Relaxed structures: BN

One point defect at a time was put into BN: B interstitial; H interstitial; He interstitial. The perfect cell has 50 atoms. Its lattice was held, and the atoms relaxed.

A neutral B interstitial in BN (R3m), 50-atom cell, spin-polarized, relaxed in r2SCAN+rVV10:
51
Lattice="-0.2784 7.3849 2.8396 5.9065 -3.4147 4.0161 6.5394 3.4349 -2.8472" pbc="T T T"
B 6.502 3.454 -2.73
B 3.727 6.447 0.045
B 1.24 2.14 0.072
N 2.49 2.854 0.098
N 3.739 5.01 0.075
N 4.969 7.177 0.249
N 1.228 0.714 0.288
B 3.724 2.137 0.301
B 4.977 4.293 0.267
B 4.916 8.602 0.284
B 2.469 -0.02 0.423
N 3.717 0.696 0.434
N 4.974 2.853 0.352
N 6.223 5.015 0.373
B 6.227 6.45 0.369
B 7.512 8.588 0.355
B 4.965 -0.029 0.537
B 6.218 2.136 0.509
B 7.47 4.297 0.514
B 8.729 6.453 0.541
N 7.475 7.156 0.479
N 6.187 9.352 0.492
N 6.21 0.694 0.587
N 7.465 2.858 0.58
N 8.721 5.017 0.595
B 7.451 -0.026 0.738
B 8.704 2.143 0.748
B 9.969 4.305 0.697
N 8.694 0.7 0.843
N 9.95 2.871 0.828
B 11.187 2.161 1.008
B 9.923 -0.004 1.072
N 11.154 0.733 1.179
N 5.945 3.753 3.339
B 4.696 3.032 3.403
N 3.438 3.748 3.393
B 3.443 5.193 3.383
B 5.936 5.184 3.448
N 2.197 5.92 3.365
N 4.688 5.914 3.408
N 4.686 1.586 3.513
B 5.937 0.865 3.639
N 7.197 1.567 3.577
B 7.166 3.018 3.621
N 7.172 5.916 3.621
B 8.396 5.193 3.826
N 5.908 -0.565 3.863
B 8.406 0.871 3.918
N 8.403 3.752 3.85
N 9.635 5.928 4.029
B 5.979 2.585 5.883

A neutral B interstitial in BN (R3m), 50-atom cell, spin-polarized, relaxed in rVV10:
51
Lattice="-0.2836 7.4348 2.8941 5.9415 -3.4349 4.0783 6.5853 3.4553 -2.9018" pbc="T T T"
B 6.55 3.471 -2.803
B 3.753 6.488 0.043
B 1.249 2.154 0.071
N 2.506 2.873 0.1
N 3.764 5.043 0.074
N 1.237 0.719 0.283
B 3.749 2.151 0.305
B 5.01 4.321 0.27
N 5.001 7.223 0.254
B 7.561 8.644 0.337
B 4.946 8.657 0.291
B 2.486 -0.019 0.424
N 3.742 0.701 0.44
N 5.006 2.872 0.357
N 6.263 5.047 0.379
B 6.268 6.492 0.371
B 4.997 -0.029 0.542
B 6.258 2.15 0.513
B 7.519 4.325 0.519
B 8.785 6.495 0.54
N 7.524 7.202 0.471
N 6.223 9.41 0.499
N 6.251 0.699 0.594
N 7.512 2.877 0.587
N 8.777 5.049 0.599
B 7.499 -0.026 0.744
B 10.033 4.333 0.704
B 8.76 2.157 0.755
N 10.014 2.889 0.834
N 8.75 0.705 0.852
B 11.26 2.174 1.011
B 9.988 -0.004 1.078
N 11.227 0.737 1.175
N 3.457 3.774 3.449
N 5.979 3.778 3.417
B 3.462 5.229 3.44
N 2.21 5.961 3.416
B 4.721 3.053 3.469
B 5.97 5.221 3.511
N 4.716 5.955 3.469
N 4.712 1.599 3.579
B 5.97 0.872 3.706
N 7.237 1.582 3.656
B 7.212 3.042 3.677
N 7.215 5.957 3.678
N 5.943 -0.567 3.922
N 8.457 3.779 3.902
B 8.448 5.229 3.884
B 8.457 0.879 3.984
N 9.693 5.969 4.094
B 6.014 2.609 6.001

A neutral H interstitial in BN (R3m), 50-atom cell, spin-polarized, relaxed in r2SCAN+rVV10:
{"group": "R3m", "cell": {"a": 12.501, "c": 9.76}, "sites": [["B", "3a", 0, 0, 0.7956], ["B", "9b", 0.0665, 0.5332, 0.1272], ["B", "9b", 0.0677, 0.1353, 0.1245], ["B", "9b", 0.1338, 0.0669, 0.4665], ["B", "9b", 0.1997, 0.3993, 0.7904], ["B", "18c", 0.0665, 0.3334, 0.1239], ["B", "18c", 0.1336, 0.4668, 0.4572], ["H", "3a", 0, 0, 0.2767], ["N", "3a", 0, 0, 0.169], ["N", "9b", 0.0667, 0.1333, 0.4654], ["N", "9b", 0.067, 0.5335, 0.4572], ["N", "9b", 0.1336, 0.0668, 0.7905], ["N", "9b", 0.1999, 0.3998, 0.1272], ["N", "18c", 0.0001, 0.4, 0.124], ["N", "18c", 0.1336, 0.4667, 0.7886]]}

A neutral H interstitial in BN (R3m), 50-atom cell, spin-polarized, relaxed in rVV10:
{"group": "R3m", "cell": {"a": 12.582, "c": 9.932}, "sites": [["B", "3a", 0, 0, 0.1987], ["B", "9b", 0.0665, 0.5332, 0.5311], ["B", "9b", 0.068, 0.136, 0.5298], ["B", "9b", 0.1338, 0.0669, 0.8699], ["B", "9b", 0.1997, 0.3993, 0.195], ["B", "18c", 0.0666, 0.3336, 0.5281], ["B", "18c", 0.1336, 0.4668, 0.8613], ["H", "3a", 0, 0, 0.6782], ["N", "3a", 0, 0, 0.5717], ["N", "9b", 0.0667, 0.1333, 0.8688], ["N", "9b", 0.067, 0.5335, 0.8614], ["N", "9b", 0.1335, 0.0668, 0.1948], ["N", "9b", 0.1999, 0.3999, 0.5312], ["N", "18c", 0.0001, 0.4, 0.5281], ["N", "18c", 0.1335, 0.4666, 0.1933]]}

A neutral He interstitial in BN (R3m), 50-atom cell, relaxed in r2SCAN+rVV10:
{"group": "R3m", "cell": {"a": 12.501, "c": 9.76}, "sites": [["B", "3a", 0, 0, 0.2249], ["B", "9b", 0.0666, 0.5333, 0.5204], ["B", "9b", 0.0667, 0.1335, 0.5278], ["B", "9b", 0.1337, 0.0668, 0.8407], ["B", "9b", 0.1999, 0.3997, 0.197], ["B", "18c", 0.0666, 0.3334, 0.5243], ["B", "18c", 0.1335, 0.4666, 0.8732], ["He", "3a", 0, 0, 0.0238], ["N", "3a", 0, 0, 0.5275], ["N", "9b", 0.0669, 0.5334, 0.8698], ["N", "9b", 0.0669, 0.1338, 0.8386], ["N", "9b", 0.1338, 0.0669, 0.2186], ["N", "9b", 0.2, 0.4001, 0.518], ["N", "18c", 0.0668, 0.3334, 0.8608], ["N", "18c", 0.1332, 0.4665, 0.1943]]}

A neutral He interstitial in BN (R3m), 50-atom cell, relaxed in rVV10:
{"group": "R3m", "cell": {"a": 12.582, "c": 9.932}, "sites": [["B", "3a", 0, 0, 0.4298], ["B", "9b", 0.0666, 0.5333, 0.7261], ["B", "9b", 0.0667, 0.1334, 0.7332], ["B", "9b", 0.1337, 0.0668, 0.0467], ["B", "9b", 0.1999, 0.3998, 0.4024], ["B", "18c", 0.0666, 0.3334, 0.7298], ["B", "18c", 0.1335, 0.4666, 0.0784], ["He", "3a", 0, 0, 0.2291], ["N", "3a", 0, 0, 0.733], ["N", "9b", 0.0669, 0.5334, 0.0752], ["N", "9b", 0.0669, 0.1338, 0.0448], ["N", "9b", 0.1337, 0.0669, 0.4235], ["N", "9b", 0.2, 0.4, 0.7235], ["N", "18c", 0.0668, 0.3334, 0.0662], ["N", "18c", 0.1332, 0.4665, 0.3997]]}
